Crystal record: Ag2CuIn (I4/mmm)

This crystal was derived from Pd2CuIn (I4/mmm) by replacing Pd by Ag.

The geometry is from r2SCAN (500 eV cutoff) under symmetry constraints. Values from the hybrid HSE06 follow a separate relaxation.

Computing times, on virtual CPUs of a shared AMD EPYC server
Method | k-points | One run
r2SCAN | 12×12×12 | 69 s on 1 CPU
r2SCAN+rVV10 | 12×12×12 | 92 s on 1 CPU
HSE06 | 10×10×10 | 37 s on 8 CPUs
One run is the wall time to compute the 4-atom cell from scratch, at fixed geometry with those k-points, plus any analysis of its bands, orbitals and charges, which differs between methods.

The plasma energy is the unscreened one, from the bands' slopes on the Fermi surface, which was sampled on a fine grid of its own, and not on the k-mesh. It is not the plasmon's energy, which is shifted by transitions between bands. Among metals that have been measured, Drude fits to optical data mostly come within 10% of such values for simple and noble metals. They are up to about 40% lower for transition metals and their compounds, and lower still for strongly correlated ones. The mean over directions is a root mean square. The product ρλ of resistivity and mean free path follows from the Fermi surface alone, which was sampled on a fine grid of its own, and not on the k-mesh. It assumes one mean free path λ for all electrons, and gives neither ρ nor λ by itself. The smaller it is, the less resistivity a thin film's or wire's surfaces add. As a guide to real films it is rough: among metals that have been measured, fits to resistivity against thickness match it for some, and are larger for most, at times tenfold. The mean over directions is a harmonic one. HSE06 tends to make a metal's bands too wide and its moments too large, so a GGA is often nearer to measurement.

The crystal is tetragonal (I4/mmm). Its primitive cell in POSCAR format:
Ag2CuIn
1.0
-2.0167 2.0167 4.1506
2.0167 -2.0167 4.1506
2.0167 2.0167 -4.1506
Cu Ag In
1 2 1
Direct
0 0 0
0.75 0.25 0.5
0.25 0.75 0.5
0.5 0.5 0

Method | Formation energy (eV/atom) | Volume per atom (Å³) | Drude plasma energy (mean over directions), in eV | Resistivity times mean free path, ρλ (mean over directions), in 10⁻¹⁶ Ω m²
r2SCAN | 0.028 | 16.88 | 8.70 | 8.79
HSE06 | −0.027 | 17.28 | n/a | n/a

It has no band gap in r2SCAN. It has none in HSE06 either.

At 0 K, r2SCAN finds no imaginary vibration at the zone centre, though PBEsol in a DFT program finds almost no stiffness against one strain. In r2SCAN it is unstable against its elements.